Crystal record: InC6 (P6/mmm)

The starting structure is that of LiC6 (P6/mmm), with Li replaced by In.

How was it computed?
PBE: plane-wave DFT (VASP), gave the structure
PET-OMat-S: machine-learned potential, relaxed for itself

Computing times, on virtual CPUs of a shared server
Method | k-points | One run
PBE (VASP) | 10×10×5 | 90 s on 1 CPU
r2SCAN (VASP) | 10×10×5 | 2.4 min on 4 CPUs
PET-OMat-S | n/a | under 1 s on 1 CPU
One run is the wall time to compute the 7-atom cell from scratch, at fixed geometry with those k-points, plus any analysis of its bands, orbitals and charges, which differs between methods.

A machine-learned potential finds that this structure, once disturbed, distorts and gains at least 35 meV per atom. The density of states is a broadened average over interpolated bands, and can be 20% or more from the value at the Fermi level itself. The formation energy's elemental references include diamond-cubic C.

Where are the atoms?
data_InC6
_symmetry_space_group_name_H-M 'P6/mmm'
_symmetry_Int_Tables_number 191
_cell_length_a 4.267
_cell_length_b 4.267
_cell_length_c 7.13
_cell_angle_alpha 90
_cell_angle_beta 90
_cell_angle_gamma 120
loop_
_atom_site_label
_atom_site_fract_x
_atom_site_fract_y
_atom_site_fract_z
C1 0 0.3333 0.5
In1 0 0 0

What does the calculation predict?
Method | Formation energy (eV/atom) | Volume per atom (Å³) | Bulk modulus (GPa) | Density of states at E_F (states/eV per atom)
PBE | 0.043 | 16.06 | n/a | 0.23
PET-OMat-S | 0.060 | 17.19 | 95 | n/a

It has no band gap in PBE, and the states at the Fermi level are mainly In p and C p. The tight-binding model GFN1-xTB has no result, as it relaxes the parent to another structure.

What is known of its stability?
At 0 K, PET-OMat-S finds it unstable, with imaginary vibration at the zone centre (down to 94i cm⁻¹). In PBE it is unstable against its elements.